Relaxed structures: Al2Cu

The amount of Nb in Al2Cu was varied, by putting it in place of one Cu atom in cells of 48, 24 and 12 atoms. In each cell the atoms and the lattice relaxed.

Nb substituting for Cu in Al2Cu (I4/mcm), 6.25% Nb, relaxed in r2SCAN (our DFT code):
{"group": "I422", "cell": {"a": 12.122, "c": 9.608}, "sites": [["Al", "16k", 0.0786, 0.1704, 0.1252], ["Al", "16k", 0.0796, 0.3286, 0.8729], ["Al", "16k", 0.0808, 0.3316, 0.3734], ["Al", "16k", 0.0832, 0.1791, 0.627], ["Cu", "2a", 0, 0, 0], ["Cu", "4c", 0, 0.5, 0], ["Cu", "4d", 0, 0.5, 0.25], ["Cu", "4e", 0, 0, 0.2438], ["Cu", "8g", 0.2465, 0.2465, 0], ["Cu", "8j", 0.2483, 0.2517, 0.25], ["Nb", "2b", 0, 0, 0.5]]}

Nb substituting for Cu in Al2Cu (I4/mcm), 6.25% Nb, relaxed in PBEsol (our DFT code):
{"group": "I422", "cell": {"a": 12.117, "c": 9.64}, "sites": [["Al", "16k", 0.0787, 0.1706, 0.6249], ["Al", "16k", 0.0796, 0.3286, 0.3728], ["Al", "16k", 0.0806, 0.3312, 0.8735], ["Al", "16k", 0.083, 0.1781, 0.127], ["Cu", "2b", 0, 0, 0.5], ["Cu", "4c", 0, 0.5, 0], ["Cu", "4d", 0, 0.5, 0.25], ["Cu", "4e", 0, 0, 0.2565], ["Cu", "8g", 0.2467, 0.2467, 0.5], ["Cu", "8j", 0.2485, 0.2515, 0.75], ["Nb", "2a", 0, 0, 0]]}

Nb substituting for Cu in Al2Cu (I4/mcm), 6.25% Nb, relaxed in HSE06 (our DFT code):
{"group": "I422", "cell": {"a": 12.219, "c": 9.674}, "sites": [["Al", "16k", 0.0783, 0.1708, 0.6257], ["Al", "16k", 0.079, 0.3279, 0.372], ["Al", "16k", 0.0805, 0.3312, 0.8725], ["Al", "16k", 0.0822, 0.1785, 0.1256], ["Cu", "2b", 0, 0, 0.5], ["Cu", "4c", 0, 0.5, 0], ["Cu", "4d", 0, 0.5, 0.25], ["Cu", "4e", 0, 0, 0.2564], ["Cu", "8g", 0.2463, 0.2463, 0.5], ["Cu", "8j", 0.2489, 0.2511, 0.75], ["Nb", "2a", 0, 0, 0]]}

Nb substituting for Cu in Al2Cu (I4/mcm), 12.5% Nb, relaxed in r2SCAN (our DFT code):
{"group": "I422", "cell": {"a": 8.572, "c": 9.798}, "sites": [["Al", "16k", 0.082, 0.252, 0.3723], ["Al", "16k", 0.1, 0.2584, 0.8697], ["Cu", "2b", 0, 0, 0.5], ["Cu", "4c", 0, 0.5, 0], ["Cu", "4d", 0, 0.5, 0.25], ["Cu", "4e", 0, 0, 0.2559], ["Nb", "2a", 0, 0, 0]]}

Nb substituting for Cu in Al2Cu (I4/mcm), 12.5% Nb, relaxed in PBEsol (our DFT code):
{"group": "I422", "cell": {"a": 8.567, "c": 9.815}, "sites": [["Al", "16k", 0.0839, 0.2524, 0.373], ["Al", "16k", 0.0982, 0.2575, 0.8698], ["Cu", "2b", 0, 0, 0.5], ["Cu", "4c", 0, 0.5, 0], ["Cu", "4d", 0, 0.5, 0.25], ["Cu", "4e", 0, 0, 0.2566], ["Nb", "2a", 0, 0, 0]]}

Nb substituting for Cu in Al2Cu (I4/mcm), 12.5% Nb, relaxed in HSE06 (our DFT code):
{"group": "I422", "cell": {"a": 8.618, "c": 9.899}, "sites": [["Al", "16k", 0.082, 0.2531, 0.3721], ["Al", "16k", 0.1002, 0.2564, 0.8693], ["Cu", "2b", 0, 0, 0.5], ["Cu", "4c", 0, 0.5, 0], ["Cu", "4d", 0, 0.5, 0.25], ["Cu", "4e", 0, 0, 0.2565], ["Nb", "2a", 0, 0, 0]]}

Nb substituting for Cu in Al2Cu (I4/mcm), 25% Nb, relaxed in r2SCAN (our DFT code):
{"group": "P422", "cell": {"a": 6.058, "c": 5.09}, "sites": [["Al", "8p", 0.1662, 0.3507, 0.2717], ["Cu", "1b", 0, 0, 0.5], ["Cu", "1c", 0.5, 0.5, 0], ["Cu", "1d", 0.5, 0.5, 0.5], ["Nb", "1a", 0, 0, 0]]}

Nb substituting for Cu in Al2Cu (I4/mcm), 25% Nb, relaxed in PBEsol (our DFT code):
{"group": "P422", "cell": {"a": 6.052, "c": 5.085}, "sites": [["Al", "8p", 0.1657, 0.35, 0.2698], ["Cu", "1b", 0, 0, 0.5], ["Cu", "1c", 0.5, 0.5, 0], ["Cu", "1d", 0.5, 0.5, 0.5], ["Nb", "1a", 0, 0, 0]]}

Nb substituting for Cu in Al2Cu (I4/mcm), 25% Nb, relaxed in LDA (GPAW):
{"group": "P422", "cell": {"a": 5.997, "c": 5.052}, "sites": [["Al", "8p", 0.1664, 0.3498, 0.2691], ["Cu", "1b", 0, 0, 0.5], ["Cu", "1c", 0.5, 0.5, 0], ["Cu", "1d", 0.5, 0.5, 0.5], ["Nb", "1a", 0, 0, 0]]}

Nb substituting for Cu in Al2Cu (I4/mcm), 25% Nb, relaxed in MS2 (GPAW):
{"group": "P422", "cell": {"a": 6.07, "c": 5.077}, "sites": [["Al", "8p", 0.1648, 0.3518, 0.2703], ["Cu", "1b", 0, 0, 0.5], ["Cu", "1c", 0.5, 0.5, 0], ["Cu", "1d", 0.5, 0.5, 0.5], ["Nb", "1a", 0, 0, 0]]}

Nb substituting for Cu in Al2Cu (I4/mcm), 25% Nb, relaxed in HSE06 (our DFT code):
{"group": "P422", "cell": {"a": 6.086, "c": 5.12}, "sites": [["Al", "8p", 0.1645, 0.3494, 0.2726], ["Cu", "1b", 0, 0, 0.5], ["Cu", "1c", 0.5, 0.5, 0], ["Cu", "1d", 0.5, 0.5, 0.5], ["Nb", "1a", 0, 0, 0]]}
